Relaxed structures: FeCo2S4

One point defect at a time was put into FeCo2S4: S vacancy; Co vacancy; Fe-on-Co antisite. The perfect cell has 28 atoms. Its lattice was held, and the atoms relaxed.

FeCo2S4 (I41/amd), relaxed in r2SCAN+rVV10:
{"group": "I4_1/amd", "origin": 2, "cell": {"a": 6.532, "c": 9.238}, "sites": [["Co", "8d", 0, 0, 0.5], ["Fe", "4a", 0, 0.25, 0.875], ["S", "16h", 0, 0.0132, 0.2568]]}

A neutral S vacancy in FeCo2S4 (I41/amd), 28-atom cell, spin-polarized, relaxed in r2SCAN:
27
Lattice="-4.6336 0 4.6336 -4.6336 0 -4.6336 0 -9.2672 0" pbc="T T T"
S -3.566 -5.672 -3.566
S -5.659 -3.537 -3.574
Co -3.448 -3.468 -3.448
S -3.359 -1.255 -3.359
Fe -2.297 -6.954 -2.297
Fe -6.939 -2.306 -2.306
S -5.908 -5.937 -1.274
Co -5.802 -8.159 -1.168
S -3.311 -3.314 -1.235
Co -3.479 -1.16 -1.169
S -1.056 -5.625 -1.056
Co -1.145 -3.42 -1.145
S -3.573 -8.232 -1.048
S -8.208 -3.537 -1.026
S -5.674 -1.087 -1.04
Fe -0.201 -0.241 -0.201
Fe -4.645 -4.603 -0.012
S -5.682 -8.232 1.06
Co -1.152 -5.783 1.144
S -3.575 -1.04 1.059
Co -3.471 -8.089 1.163
S -1.255 -8.049 1.21
Co -5.803 -1.16 1.155
S -3.366 -5.888 1.268
S -5.869 -3.314 1.323
S -3.423 -8.049 3.378
Co -3.489 -5.783 3.482

A neutral S vacancy in FeCo2S4 (I41/amd), 28-atom cell, spin-polarized, relaxed in r2SCAN+rVV10:
27
Lattice="-4.6189 0 4.6189 -4.6189 0 -4.6189 0 -9.2378 0" pbc="T T T"
S -5.642 -3.521 -3.559
S -3.547 -5.657 -3.547
Co -3.434 -3.457 -3.434
S -3.361 -1.24 -3.361
Fe -2.285 -6.923 -2.285
Fe -6.911 -2.291 -2.292
S -5.887 -5.919 -1.268
Co -5.784 -8.135 -1.165
S -3.304 -3.305 -1.229
Co -3.442 -1.154 -1.171
S -1.055 -5.594 -1.055
Co -1.144 -3.385 -1.144
S -3.555 -8.198 -1.047
S -8.178 -3.521 -1.023
S -5.638 -1.087 -1.019
Fe -0.267 -0.297 -0.267
Fe -4.628 -4.591 -0.01
S -5.666 -8.198 1.064
Co -1.145 -5.771 1.141
S -3.561 -1.039 1.058
Co -3.456 -8.057 1.163
S -1.24 -8.032 1.198
Co -5.79 -1.154 1.177
S -3.356 -5.866 1.263
S -5.848 -3.305 1.315
S -3.421 -8.032 3.379
Co -3.478 -5.771 3.474

A neutral Co vacancy in FeCo2S4 (I41/amd), 28-atom cell, relaxed in r2SCAN:
{"group": "P2/m", "cell": {"a": 6.553, "b": 6.553, "c": 9.267, "beta": 90.0}, "sites": [["Co", "1a", 0, 0, 0], ["Co", "1f", 0, 0.5, 0.5], ["Co", "1h", 0.5, 0.5, 0.5], ["Co", "4o", 0.2496, 0.2506, 0.7506], ["Fe", "2m", 0.253, 0, 0.3719], ["Fe", "2n", 0.2524, 0.5, 0.1211], ["S", "2m", 0.0184, 0, 0.7567], ["S", "2m", 0.4798, 0, 0.7432], ["S", "2n", 0.0103, 0.5, 0.7435], ["S", "2n", 0.4852, 0.5, 0.7398], ["S", "4o", 0.2397, 0.2447, 0.9918], ["S", "4o", 0.2484, 0.2632, 0.5053]]}

A neutral Co vacancy in FeCo2S4 (I41/amd), 28-atom cell, relaxed in PBEsol:
{"group": "P2/m", "cell": {"a": 6.471, "b": 6.471, "c": 9.152, "beta": 90.0}, "sites": [["Co", "1a", 0, 0, 0], ["Co", "1f", 0, 0.5, 0.5], ["Co", "1h", 0.5, 0.5, 0.5], ["Co", "4o", 0.2499, 0.2509, 0.7501], ["Fe", "2m", 0.2525, 0, 0.3717], ["Fe", "2n", 0.253, 0.5, 0.1219], ["S", "2m", 0.0162, 0, 0.756], ["S", "2m", 0.4801, 0, 0.7451], ["S", "2n", 0.0087, 0.5, 0.7441], ["S", "2n", 0.4861, 0.5, 0.7409], ["S", "4o", 0.2415, 0.2435, 0.9915], ["S", "4o", 0.2489, 0.2622, 0.504]]}

A neutral Co vacancy in FeCo2S4 (I41/amd), 28-atom cell, relaxed in r2SCAN+rVV10:
{"group": "P2/m", "cell": {"a": 6.532, "b": 6.532, "c": 9.238, "beta": 90.0}, "sites": [["Co", "1a", 0, 0, 0], ["Co", "1f", 0, 0.5, 0.5], ["Co", "1h", 0.5, 0.5, 0.5], ["Co", "4o", 0.2498, 0.2503, 0.7508], ["Fe", "2m", 0.253, 0, 0.3718], ["Fe", "2n", 0.2527, 0.5, 0.1213], ["S", "2m", 0.0178, 0, 0.7565], ["S", "2m", 0.4806, 0, 0.7445], ["S", "2n", 0.0102, 0.5, 0.7438], ["S", "2n", 0.4854, 0.5, 0.7401], ["S", "4o", 0.2412, 0.2439, 0.9922], ["S", "4o", 0.2486, 0.2628, 0.5053]]}

A neutral Fe-on-Co antisite in FeCo2S4 (I41/amd), 28-atom cell, relaxed in r2SCAN:
{"group": "P2/m", "cell": {"a": 6.553, "b": 6.553, "c": 9.267, "beta": 90.0}, "sites": [["Co", "1a", 0, 0, 0], ["Co", "1f", 0, 0.5, 0.5], ["Co", "1h", 0.5, 0.5, 0.5], ["Co", "4o", 0.2518, 0.249, 0.7504], ["Fe", "1d", 0.5, 0, 0], ["Fe", "2m", 0.2476, 0, 0.3757], ["Fe", "2n", 0.2486, 0.5, 0.1261], ["S", "2m", 0.0143, 0, 0.7571], ["S", "2m", 0.4899, 0, 0.7573], ["S", "2n", 0.0155, 0.5, 0.7426], ["S", "2n", 0.4878, 0.5, 0.7433], ["S", "4o", 0.2501, 0.2637, 0.5071], ["S", "4o", 0.2512, 0.2367, 0.9938]]}

A neutral Fe-on-Co antisite in FeCo2S4 (I41/amd), 28-atom cell, relaxed in PBEsol:
{"group": "P2/m", "cell": {"a": 6.471, "b": 6.471, "c": 9.152, "beta": 90.0}, "sites": [["Co", "1a", 0, 0, 0], ["Co", "1f", 0, 0.5, 0.5], ["Co", "1h", 0.5, 0.5, 0.5], ["Co", "4o", 0.2537, 0.2475, 0.7516], ["Fe", "1d", 0.5, 0, 0], ["Fe", "2m", 0.2458, 0, 0.3764], ["Fe", "2n", 0.2469, 0.5, 0.1267], ["S", "2m", 0.0141, 0, 0.7567], ["S", "2m", 0.4936, 0, 0.7562], ["S", "2n", 0.017, 0.5, 0.7436], ["S", "2n", 0.4892, 0.5, 0.7445], ["S", "4o", 0.2502, 0.2626, 0.5072], ["S", "4o", 0.2514, 0.2376, 0.9958]]}

A neutral Fe-on-Co antisite in FeCo2S4 (I41/amd), 28-atom cell, relaxed in r2SCAN+rVV10:
{"group": "P2/m", "cell": {"a": 6.532, "b": 6.532, "c": 9.238, "beta": 90.0}, "sites": [["Co", "1a", 0, 0, 0], ["Co", "1f", 0, 0.5, 0.5], ["Co", "1h", 0.5, 0.5, 0.5], ["Co", "4o", 0.2518, 0.2489, 0.7505], ["Fe", "1d", 0.5, 0, 0], ["Fe", "2m", 0.2476, 0, 0.3757], ["Fe", "2n", 0.2485, 0.5, 0.1261], ["S", "2m", 0.0141, 0, 0.757], ["S", "2m", 0.4902, 0, 0.7571], ["S", "2n", 0.0154, 0.5, 0.7429], ["S", "2n", 0.488, 0.5, 0.7435], ["S", "4o", 0.2502, 0.2634, 0.507], ["S", "4o", 0.2512, 0.2369, 0.994]]}
